Relaxed structures: Al5As2Sb3

In Al5As2Sb3, one Sb atom in 9 (site 2 of 2) was replaced by Sn or Bi. All runs used one cell of 30 atoms, in which the atoms and the lattice relaxed.

Al5As2Sb3 (Cm), relaxed in r2SCAN:
{"group": "Cm", "cell": {"a": 7.302, "b": 21.191, "c": 4.224, "beta": 125.32}, "sites": [["Al", "2a", 0.0138, 0.5, 0.0137], ["Al", "4b", 0.0151, 0.1073, 0.015], ["Al", "4b", 0.48, 0.2068, 0.98], ["As", "4b", 0.249, 0.2038, 0.249], ["Sb", "2a", 0.2498, 0, 0.2498], ["Sb", "4b", 0.2492, 0.3937, 0.2492]]}

Al5As2Sb3 (Cm), relaxed in PBEsol:
{"group": "Cm", "cell": {"a": 7.284, "b": 21.138, "c": 4.214, "beta": 125.32}, "sites": [["Al", "2a", 0.4858, 0, 0.9858], ["Al", "4b", 0.0205, 0.2931, 0.0205], ["Al", "4b", 0.4849, 0.3927, 0.9849], ["As", "4b", 0.2506, 0.2962, 0.7505], ["Sb", "2a", 0.2504, 0.5, 0.7504], ["Sb", "4b", 0.251, 0.1064, 0.751]]}

Al5As2Sb3 (Cm), relaxed in r2SCAN+rVV10:
{"group": "Cm", "cell": {"a": 7.281, "b": 21.135, "c": 4.211, "beta": 125.32}, "sites": [["Al", "2a", 0.0142, 0.5, 0.0141], ["Al", "4b", 0.0153, 0.1073, 0.0152], ["Al", "4b", 0.4796, 0.2069, 0.9796], ["As", "4b", 0.2491, 0.2039, 0.2492], ["Sb", "2a", 0.2496, 0, 0.2497], ["Sb", "4b", 0.249, 0.3937, 0.2491]]}

Al5As2Sb3 (started in Cm), relaxed in HSE06:
{"group": "Imm2", "cell": {"a": 4.222, "b": 21.17, "c": 5.957}, "sites": [["Al", "2a", 0, 0, 0.9863], ["Al", "4d", 0, 0.2067, 0.0198], ["Al", "4d", 0, 0.3929, 0.9852], ["As", "4d", 0, 0.2963, 0.7511], ["Sb", "2b", 0, 0.5, 0.75], ["Sb", "4d", 0, 0.1062, 0.7508]]}

Al5As2Sb3 (started in Cm), relaxed in CAM-B3LYP:
{"group": "Imm2", "cell": {"a": 4.218, "b": 21.141, "c": 5.954}, "sites": [["Al", "2b", 0, 0.5, 0.0127], ["Al", "4d", 0, 0.1068, 0.014], ["Al", "4d", 0, 0.2937, 0.9814], ["As", "4d", 0, 0.2035, 0.2482], ["Sb", "2a", 0, 0, 0.2507], ["Sb", "4d", 0, 0.3942, 0.2496]]}

Sn substituting for Sb (site 2 of 2) in Al5As2Sb3 (Cm), 1 in 9, spin-polarized, relaxed in r2SCAN:
30
Lattice="-4.2211 0 -5.9772 -8.3933 0 5.9429 2.1105 10.6365 2.9886" pbc="T T T"
Sb -4.208 0 -4.501
Al -6.324 0 -2.897
Al -2.099 0 -2.915
Al -2.105 8.351 -2.905
Sb -6.318 2.262 -1.517
Sb -2.102 2.253 -1.519
As -6.311 6.301 -1.523
As -2.105 6.303 -1.509
Al -8.422 6.249 -0.143
Al -4.209 6.237 -0.134
Al -8.427 2.282 0.123
Al -4.218 2.279 0.085
Al 0.005 2.286 0.083
Sn -8.363 0 1.431
Sb -4.204 0 1.478
As -4.201 4.335 1.466
As 0.006 4.333 1.479
As -8.401 4.362 1.456
Sb -8.378 8.372 1.459
Sb -4.207 8.374 1.471
Sb 0.009 8.384 1.469
Al -10.503 4.403 2.831
Al -6.311 4.388 2.845
Al -2.098 4.399 2.855
Al -6.332 0 3.083
Al -6.316 8.355 3.112
Al -2.107 8.358 3.073
Sb -6.268 2.265 4.447
As -6.291 6.274 4.445
Al -8.393 6.233 5.82

Sn substituting for Sb (site 2 of 2) in Al5As2Sb3 (Cm), 1 in 9, spin-polarized, relaxed in PBEsol:
30
Lattice="-4.2122 0 -5.9629 -8.3766 0 5.9293 2.1061 10.5999 2.9814" pbc="T T T"
Sb -4.2 0 -4.487
Al -6.311 0 -2.888
Al -2.086 0 -2.913
Al -2.102 8.325 -2.899
Sb -2.101 2.247 -1.514
Sb -6.307 2.262 -1.514
As -6.299 6.279 -1.515
As -2.1 6.281 -1.503
Al -8.404 6.225 -0.147
Al -4.199 6.212 -0.138
Al -8.406 2.274 0.12
Al -4.21 2.269 0.085
Al 0.004 2.275 0.082
Sn -8.348 0 1.428
Sb -4.197 0 1.478
As -8.385 4.348 1.458
As -4.193 4.321 1.466
As 0.007 4.319 1.478
Sb -8.36 8.339 1.457
Sb -4.201 8.338 1.467
Sb 0.005 8.353 1.467
Al -10.483 4.388 2.824
Al -6.298 4.375 2.835
Al -2.093 4.388 2.843
Al -6.322 0 3.074
Al -6.3 8.326 3.102
Al -2.104 8.331 3.066
Sb -6.254 2.261 4.439
As -6.279 6.252 4.439
Al -8.377 6.212 5.806

Sn substituting for Sb (site 2 of 2) in Al5As2Sb3 (Cm), 1 in 9, spin-polarized, relaxed in r2SCAN+rVV10:
30
Lattice="-4.2074 0 -5.9608 -8.3673 0 5.9274 2.1037 10.6051 2.9804" pbc="T T T"
Sb -4.193 0 -4.488
Al -6.304 0 -2.888
Al -2.089 0 -2.905
Al -2.099 8.326 -2.895
Sb -2.096 2.248 -1.515
Sb -6.299 2.258 -1.514
As -6.292 6.281 -1.518
As -2.098 6.283 -1.504
Al -8.395 6.229 -0.145
Al -4.196 6.218 -0.136
Al -8.399 2.276 0.123
Al -4.205 2.272 0.086
Al 0.005 2.279 0.085
Sn -8.337 0 1.426
Sb -4.192 0 1.473
As -4.188 4.324 1.463
As 0.006 4.322 1.477
As -8.375 4.351 1.454
Sb -8.352 8.345 1.455
Sb -4.195 8.347 1.466
Sb 0.008 8.357 1.466
Al -10.471 4.391 2.823
Al -6.291 4.376 2.835
Al -2.092 4.387 2.845
Al -6.313 0 3.077
Al -6.295 8.329 3.104
Al -2.101 8.333 3.066
Sb -6.249 2.26 4.435
As -6.272 6.255 4.434
Al -8.367 6.214 5.804

Sn substituting for Sb (site 2 of 2) in Al5As2Sb3 (Cm), 1 in 9, spin-polarized, relaxed in HSE06:
30
Lattice="-4.1604 0 -6.0068 -8.3356 0 6.0167 2.0802 10.6321 3.0034" pbc="T T T"
Sb -4.116 0 -4.502
Al -6.253 0 -2.903
Al -2.059 8.344 -2.889
Al -2.012 0 -2.845
Sb -6.258 2.273 -1.541
Sb -2.08 2.264 -1.487
As -6.258 6.293 -1.52
As -2.068 6.29 -1.508
Al -8.346 6.239 -0.123
Al -4.165 6.229 -0.133
Al -8.319 2.283 0.125
Al -4.188 2.286 0.101
Al 0.021 2.288 0.114
Sn -8.345 0 1.424
Sb -4.223 0 1.49
As -4.178 4.339 1.483
As 0.012 4.343 1.495
As -8.336 4.355 1.481
Sb -8.325 8.358 1.488
Sb -4.178 8.359 1.462
Sb 0 8.368 1.516
Al -10.399 4.393 2.902
Al -6.266 4.393 2.88
Al -2.085 4.403 2.87
Al -6.239 8.35 3.128
Al -2.108 8.346 3.105
Al -6.301 0 3.167
Sb -6.245 2.274 4.491
As -6.255 6.277 4.484
Al -8.319 6.239 5.906

Bi substituting for Sb (site 2 of 2) in Al5As2Sb3 (Cm), 1 in 9, relaxed in r2SCAN:
30
Lattice="-4.2323 0 -5.967 -8.4621 0 5.9652 2.1161 10.6212 2.9835" pbc="T T T"
Sb -4.238 0 -4.475
Al -6.351 0 -2.904
Al -2.151 0 -2.871
Al -2.116 8.342 -2.891
Sb -6.34 2.262 -1.507
Sb -2.121 2.264 -1.487
As -6.349 6.288 -1.497
As -2.114 6.29 -1.501
Al -8.466 6.233 -0.125
Al -4.228 6.226 -0.125
Al -8.46 2.329 0.065
Al -4.235 2.285 0.095
Al 0 2.279 0.093
Bi -8.462 0 1.48
Sb -4.225 0 1.486
As -8.463 4.348 1.486
As -4.233 4.334 1.487
As 0.002 4.332 1.482
Sb -8.465 8.356 1.486
Sb -4.224 8.359 1.477
Sb -0.005 8.357 1.497
Al -10.579 4.392 2.862
Al -6.35 4.388 2.859
Al -2.112 4.395 2.859
Al -6.343 8.292 3.048
Al -6.309 0 3.093
Al -2.119 8.336 3.079
Sb -6.349 2.265 4.469
As -6.347 6.273 4.47
Al -8.463 6.229 5.845

Bi substituting for Sb (site 2 of 2) in Al5As2Sb3 (Cm), 1 in 9, relaxed in PBEsol:
30
Lattice="-4.223 0 -5.9526 -8.4424 0 5.9501 2.1115 10.595 2.9763" pbc="T T T"
Sb -4.229 0 -4.465
Al -6.337 0 -2.894
Al -2.147 0 -2.859
Al -2.112 8.322 -2.883
Sb -6.325 2.261 -1.506
Sb -2.116 2.263 -1.483
As -6.334 6.271 -1.49
As -2.109 6.273 -1.495
Al -8.447 6.215 -0.128
Al -4.218 6.207 -0.128
Al -8.44 2.326 0.063
Al -4.226 2.28 0.096
Al 0 2.273 0.094
Bi -8.442 0 1.474
Sb -4.216 0 1.48
As -8.444 4.339 1.486
As -4.223 4.324 1.486
As 0.003 4.322 1.481
Sb -8.447 8.331 1.48
Sb -4.213 8.334 1.47
Sb -0.005 8.332 1.493
Al -6.335 4.38 2.848
Al -2.106 4.388 2.848
Al -10.555 4.384 2.852
Al -6.328 8.269 3.039
Al -6.293 0 3.088
Al -2.115 8.315 3.072
Sb -6.335 2.264 4.456
As -6.333 6.256 4.462
Al -8.443 6.211 5.828

Bi substituting for Sb (site 2 of 2) in Al5As2Sb3 (Cm), 1 in 9, relaxed in r2SCAN+rVV10:
30
Lattice="-4.2197 0 -5.9486 -8.4368 0 5.9467 2.1098 10.5925 2.9743" pbc="T T T"
Sb -4.226 0 -4.462
Al -6.332 0 -2.892
Al -2.144 0 -2.859
Al -2.11 8.319 -2.88
Sb -6.321 2.258 -1.503
Sb -2.114 2.26 -1.483
As -6.33 6.27 -1.491
As -2.107 6.272 -1.496
Al -8.44 6.215 -0.126
Al -4.215 6.208 -0.126
Al -8.434 2.324 0.066
Al -4.223 2.28 0.096
Al 0 2.273 0.094
Bi -8.436 0 1.474
Sb -4.213 0 1.481
As -8.438 4.337 1.483
As -4.22 4.323 1.483
As 0.002 4.321 1.479
Sb -8.44 8.332 1.48
Sb -4.211 8.334 1.471
Sb -0.004 8.332 1.491
Al -6.331 4.378 2.848
Al -2.105 4.385 2.848
Al -10.547 4.382 2.851
Al -6.324 8.269 3.04
Al -6.29 0 3.085
Al -2.113 8.313 3.07
Sb -6.331 2.261 4.454
As -6.328 6.255 4.457
Al -8.437 6.211 5.825

Bi substituting for Sb (site 2 of 2) in Al5As2Sb3 (Cm), 1 in 9, relaxed in HSE06:
30
Lattice="-4.2296 0 -5.965 -8.4586 0 5.9646 2.1148 10.6093 2.9825" pbc="T T T"
Sb -4.236 0 -4.472
Al -6.347 0 -2.902
Al -2.148 0 -2.871
Al -2.115 8.337 -2.891
Sb -6.337 2.258 -1.505
Sb -2.119 2.26 -1.486
As -6.345 6.283 -1.496
As -2.113 6.285 -1.501
Al -8.462 6.228 -0.122
Al -4.226 6.221 -0.123
Al -8.455 2.321 0.065
Al -4.233 2.279 0.094
Al 0 2.273 0.091
Bi -8.458 0 1.483
Sb -4.223 0 1.488
As -8.46 4.341 1.487
As -4.231 4.327 1.486
As 0.002 4.325 1.482
Sb -8.461 8.349 1.486
Sb -0.005 8.349 1.496
Sb -4.222 8.351 1.477
Al -10.574 4.385 2.864
Al -6.347 4.381 2.86
Al -2.111 4.388 2.86
Al -6.341 8.288 3.047
Al -6.307 0 3.091
Al -2.118 8.33 3.076
Sb -6.346 2.261 4.469
As -6.345 6.268 4.469
Al -8.46 6.224 5.846

Bi substituting for Sb (site 2 of 2) in Al5As2Sb3 (Cm), 1 in 9, relaxed in CAM-B3LYP:
30
Lattice="-4.2255 0 -5.9613 -8.4505 0 5.9609 2.1128 10.5934 2.9807" pbc="T T T"
Sb -4.232 0 -4.464
Al -6.341 0 -2.905
Al -2.144 0 -2.877
Al -2.112 8.331 -2.895
Sb -6.332 2.247 -1.5
Sb -2.117 2.249 -1.484
As -6.339 6.278 -1.501
As -2.111 6.28 -1.504
Al -8.453 6.226 -0.115
Al -4.222 6.22 -0.115
Al -8.448 2.306 0.063
Al -4.228 2.269 0.088
Al 0 2.263 0.086
Bi -8.45 0 1.489
Sb -4.219 0 1.492
As -8.451 4.328 1.48
As -4.227 4.315 1.48
As 0.002 4.313 1.476
Sb -8.452 8.344 1.488
Sb -4.219 8.346 1.48
Sb -0.004 8.345 1.497
Al -10.564 4.372 2.869
Al -6.341 4.368 2.866
Al -2.11 4.374 2.865
Al -6.335 8.287 3.044
Al -6.304 0 3.081
Al -2.116 8.325 3.069
Sb -6.339 2.249 4.469
As -6.339 6.266 4.46
Al -8.451 6.222 5.849
